Crystal record: ZnAlAsTe (R3m)

ZnAlAsTe was built from ZnAlSbTe (R3m) by replacing Sb by As.

How was it computed?
Structure relaxed by r2SCAN in our DFT code. Relaxed separately: the hybrid HSE06 (VASP).

Computing times, on virtual CPUs of a shared AMD EPYC server
Method | k-points | One run
r2SCAN (our DFT code) | 9×9×9 | 75 s on 1 CPU
OFR2 (VASP) | 9×9×9 | not given
LC-ωPBE (VASP) | 5×5×5 | not given
HSE06 (VASP) | 4×4×4 | not given
One run is the wall time to compute the 4-atom cell from scratch, at fixed geometry with those k-points, plus any analysis of its bands, orbitals and charges, which differs between methods. Semilocal runs correct the energies, forces and stresses of HSE06 (VASP) for a coarse k-mesh, and a single run's time leaves them out.

Spin-orbit coupling is left out of the properties listed below, though the crystal holds Te. For the thermal conductivity, force constants were fitted to randomly displaced supercells, with k-meshes of their own, for the phonons' Boltzmann equation with three-phonon, four-phonon and isotope scattering. The crystal is perfect, ordered and at its 0 K volume, and conduction and scattering by electrons are left out. With r2SCAN or PBEsol, half of about 90 measured crystals came within a fifth and nine in ten within a factor of 2, not counting the softest and most anharmonic, for which no value is given. A learned potential lacks long-range dipole forces, and is typically 10 to 25% from DFT. The HSE06 k-mesh is coarse, which can put its gap about 0.05 eV off.

Where are the atoms?
The crystal is trigonal (R3m). Its primitive cell in POSCAR format:
ZnAlAsTe
1.0
4.1442 0 0
-2.0721 -3.589 0
0 2.3926 -6.8602
Al Zn As Te
1 1 1 1
Direct
0.4916 0.9831 0.4747
0.0058 0.0116 0.0174
0.1237 0.2475 0.3712
0.6212 0.2424 0.8637

What is known of its stability?
At 0 K, r2SCAN finds no imaginary vibration at the zone centre.

What does the calculation predict?
Band gap (eV): r2SCAN gives 1.58, HSE06 gives 1.86
Formation energy (eV/atom): r2SCAN gives −0.549, HSE06 gives −0.569
Volume per atom (Å³): r2SCAN gives 25.51, HSE06 gives 25.65
Mean lattice thermal conductivity at 300 K (W/(m K)): r2SCAN gives 22.8

In r2SCAN the gap is direct; the valence edge is mainly Te p; the conduction edge is mainly Al s and As s. LC-ωPBE typically makes a semiconductor's gap 4.5 eV too wide. The hybrid LC-ωPBE in the program VASP disagrees on the band gap, giving 6.45 eV. Local-orbital PBEsol in the program SIESTA disagrees on the formation energy, giving −0.332 eV/atom. Local-orbital rev-vdW-DF2 in the program CP2K has no result, as it failed a test of convergence.